Relaxed structures: HfTaMoC3

A uniaxial stress strained HfTaMoC3 along [010]. Positive strain is tensile. Indices refer to the conventional cell of the ordered crystal (C2/c). The atoms and the rest of the lattice relaxed, so that the only stress is the imposed one.

HfTaMoC3 (C2/c), -2% uniaxial strain along [010], relaxed in PBE (VASP):
{"group": "C2/c", "cell": {"a": 5.533, "b": 9.332, "c": 5.521, "beta": 109.27}, "sites": [["C", "4c", 0.25, 0.25, 0], ["C", "8f", 0.2425, 0.0838, 0.4971], ["Hf", "4e", 0, 0.4185, 0.75], ["Mo", "4e", 0, 0.2478, 0.25], ["Ta", "4e", 0, 0.085, 0.75]]}

HfTaMoC3 (C2/c), -1% uniaxial strain along [010], relaxed in PBE (VASP):
{"group": "C2/c", "cell": {"a": 5.522, "b": 9.427, "c": 5.51, "beta": 109.42}, "sites": [["C", "4c", 0.25, 0.25, 0], ["C", "8f", 0.2423, 0.0836, 0.497], ["Hf", "4e", 0, 0.4184, 0.75], ["Mo", "4e", 0, 0.2477, 0.25], ["Ta", "4e", 0, 0.0857, 0.75]]}

HfTaMoC3 (C2/c), +1% uniaxial strain along [010], relaxed in PBE (VASP):
{"group": "C2/c", "cell": {"a": 5.498, "b": 9.618, "c": 5.487, "beta": 109.64}, "sites": [["C", "4c", 0.25, 0.25, 0], ["C", "8f", 0.242, 0.0833, 0.4967], ["Hf", "4e", 0, 0.4181, 0.75], ["Mo", "4e", 0, 0.2474, 0.25], ["Ta", "4e", 0, 0.0872, 0.75]]}

HfTaMoC3 (C2/c), +2% uniaxial strain along [010], relaxed in PBE (VASP):
{"group": "C2/c", "cell": {"a": 5.486, "b": 9.713, "c": 5.475, "beta": 109.73}, "sites": [["C", "4c", 0.25, 0.25, 0], ["C", "8f", 0.2417, 0.0831, 0.4965], ["Hf", "4e", 0, 0.418, 0.75], ["Mo", "4e", 0, 0.2473, 0.25], ["Ta", "4e", 0, 0.0882, 0.75]]}

HfTaMoC3 (C2/c), +2% uniaxial strain along [010], other dimensions held, relaxed in PBE (VASP):
{"group": "C2/c", "cell": {"a": 5.51, "b": 9.713, "c": 5.499, "beta": 109.54}, "sites": [["C", "4c", 0.25, 0.25, 0], ["C", "8f", 0.2415, 0.083, 0.4964], ["Hf", "4e", 0, 0.4182, 0.75], ["Mo", "4e", 0, 0.2466, 0.25], ["Ta", "4e", 0, 0.0883, 0.75]]}
